Relaxed structures: Cs2PbZn2S4

Biaxial strain was applied to Cs2PbZn2S4 in the (001) plane. Positive strain is tensile. Indices refer to the conventional cell of the ordered crystal (C2/m). The atoms and the rest of the lattice relaxed, so that the only stress is the imposed one.

Cs2PbZn2S4 (C2/m), relaxed in r2SCAN (VASP):
{"group": "C2/m", "cell": {"a": 15.953, "b": 4.097, "c": 8.166, "beta": 109.86}, "sites": [["Cs", "4i", 0.1303, 0, 0.5348], ["Pb", "2a", 0, 0, 0], ["S", "4i", 0.0327, 0.5, 0.7687], ["S", "4i", 0.2055, 0, 0.1445], ["Zn", "4i", 0.1722, 0.5, 0.9706]]}

Cs2PbZn2S4 (C2/m), relaxed in r2SCAN-L (VASP):
{"group": "C2/m", "cell": {"a": 15.956, "b": 4.096, "c": 8.124, "beta": 109.95}, "sites": [["Cs", "4i", 0.1302, 0, 0.5351], ["Pb", "2a", 0, 0, 0], ["S", "4i", 0.0324, 0.5, 0.7669], ["S", "4i", 0.2059, 0, 0.1467], ["Zn", "4i", 0.1723, 0.5, 0.9705]]}

Cs2PbZn2S4 (C2/m), -0.8% biaxial strain in the (001) plane, relaxed in r2SCAN (VASP):
{"group": "C2/m", "cell": {"a": 15.826, "b": 4.065, "c": 8.198, "beta": 109.67}, "sites": [["Cs", "4i", 0.1308, 0, 0.5342], ["Pb", "2a", 0, 0, 0], ["S", "4i", 0.0324, 0.5, 0.7676], ["S", "4i", 0.2052, 0, 0.1451], ["Zn", "4i", 0.1722, 0.5, 0.9697]]}

Cs2PbZn2S4 (C2/m), -0.8% biaxial strain in the (001) plane, relaxed in PBEsol (VASP):
{"group": "C2/m", "cell": {"a": 15.623, "b": 4.018, "c": 8.069, "beta": 109.75}, "sites": [["Cs", "4i", 0.1305, 0, 0.5362], ["Pb", "2a", 0, 0, 0], ["S", "4i", 0.0311, 0.5, 0.7636], ["S", "4i", 0.2052, 0, 0.1486], ["Zn", "4i", 0.172, 0.5, 0.9709]]}

Cs2PbZn2S4 (C2/m), -0.8% biaxial strain in the (001) plane, relaxed in r2SCAN-L (VASP):
{"group": "C2/m", "cell": {"a": 15.827, "b": 4.064, "c": 8.154, "beta": 109.74}, "sites": [["Cs", "4i", 0.1306, 0, 0.5344], ["Pb", "2a", 0, 0, 0], ["S", "4i", 0.0322, 0.5, 0.7661], ["S", "4i", 0.2057, 0, 0.1476], ["Zn", "4i", 0.1722, 0.5, 0.9705]]}

Cs2PbZn2S4 (C2/m), +0.8% biaxial strain in the (001) plane, relaxed in r2SCAN (VASP):
{"group": "C2/m", "cell": {"a": 16.081, "b": 4.13, "c": 8.132, "beta": 110.09}, "sites": [["Cs", "4i", 0.1299, 0, 0.5356], ["Pb", "2a", 0, 0, 0], ["S", "4i", 0.0328, 0.5, 0.7694], ["S", "4i", 0.2057, 0, 0.1435], ["Zn", "4i", 0.1723, 0.5, 0.9704]]}

Cs2PbZn2S4 (C2/m), +0.8% biaxial strain in the (001) plane, relaxed in PBEsol (VASP):
{"group": "C2/m", "cell": {"a": 15.875, "b": 4.083, "c": 8.0, "beta": 110.19}, "sites": [["Cs", "4i", 0.1296, 0, 0.5375], ["Pb", "2a", 0, 0, 0], ["S", "4i", 0.0315, 0.5, 0.7653], ["S", "4i", 0.2056, 0, 0.1469], ["Zn", "4i", 0.1723, 0.5, 0.9712]]}

Cs2PbZn2S4 (C2/m), +0.8% biaxial strain in the (001) plane, relaxed in r2SCAN-L (VASP):
{"group": "C2/m", "cell": {"a": 16.083, "b": 4.129, "c": 8.074, "beta": 110.16}, "sites": [["Cs", "4i", 0.1298, 0, 0.5357], ["Pb", "2a", 0, 0, 0], ["S", "4i", 0.0326, 0.5, 0.7675], ["S", "4i", 0.2061, 0, 0.1461], ["Zn", "4i", 0.1725, 0.5, 0.9704]]}

Cs2PbZn2S4 (C2/m), +1.6% biaxial strain in the (001) plane, relaxed in r2SCAN (VASP):
{"group": "C2/m", "cell": {"a": 16.209, "b": 4.163, "c": 8.099, "beta": 110.31}, "sites": [["Cs", "4i", 0.1294, 0, 0.5362], ["Pb", "2a", 0, 0, 0], ["S", "4i", 0.0332, 0.5, 0.7706], ["S", "4i", 0.2059, 0, 0.1429], ["Zn", "4i", 0.1728, 0.5, 0.9701]]}

Cs2PbZn2S4 (C2/m), +1.6% biaxial strain in the (001) plane, relaxed in PBEsol (VASP):
{"group": "C2/m", "cell": {"a": 16.001, "b": 4.115, "c": 7.967, "beta": 110.41}, "sites": [["Cs", "4i", 0.1291, 0, 0.5384], ["Pb", "2a", 0, 0, 0], ["S", "4i", 0.0318, 0.5, 0.7662], ["S", "4i", 0.2058, 0, 0.146], ["Zn", "4i", 0.1724, 0.5, 0.9713]]}

Cs2PbZn2S4 (C2/m), +1.6% biaxial strain in the (001) plane, relaxed in r2SCAN-L (VASP):
{"group": "C2/m", "cell": {"a": 16.21, "b": 4.162, "c": 8.038, "beta": 110.35}, "sites": [["Cs", "4i", 0.1294, 0, 0.5366], ["Pb", "2a", 0, 0, 0], ["S", "4i", 0.0328, 0.5, 0.7684], ["S", "4i", 0.2064, 0, 0.1451], ["Zn", "4i", 0.1723, 0.5, 0.9706]]}

Cs2PbZn2S4 (C2/m), +1.6% biaxial strain in the (001) plane, other dimensions held, relaxed in r2SCAN (VASP):
{"group": "C2/m", "cell": {"a": 16.209, "b": 4.163, "c": 8.18, "beta": 110.16}, "sites": [["Cs", "4i", 0.1291, 0, 0.537], ["Pb", "2a", 0, 0, 0], ["S", "4i", 0.0335, 0.5, 0.7721], ["S", "4i", 0.2059, 0, 0.142], ["Zn", "4i", 0.1729, 0.5, 0.9707]]}

Cs2PbZn2S4 (C2/m), +1.6% biaxial strain in the (001) plane, other dimensions held, relaxed in PBEsol (VASP):
{"group": "C2/m", "cell": {"a": 16.001, "b": 4.115, "c": 8.05, "beta": 110.27}, "sites": [["Cs", "4i", 0.1288, 0, 0.5393], ["Pb", "2a", 0, 0, 0], ["S", "4i", 0.0319, 0.5, 0.7676], ["S", "4i", 0.2057, 0, 0.1448], ["Zn", "4i", 0.1724, 0.5, 0.9711]]}

Cs2PbZn2S4 (C2/m), +1.6% biaxial strain in the (001) plane, other dimensions held, relaxed in r2SCAN-L (VASP):
{"group": "C2/m", "cell": {"a": 16.21, "b": 4.162, "c": 8.139, "beta": 110.24}, "sites": [["Cs", "4i", 0.129, 0, 0.5376], ["Pb", "2a", 0, 0, 0], ["S", "4i", 0.033, 0.5, 0.7702], ["S", "4i", 0.2063, 0, 0.144], ["Zn", "4i", 0.1724, 0.5, 0.9711]]}
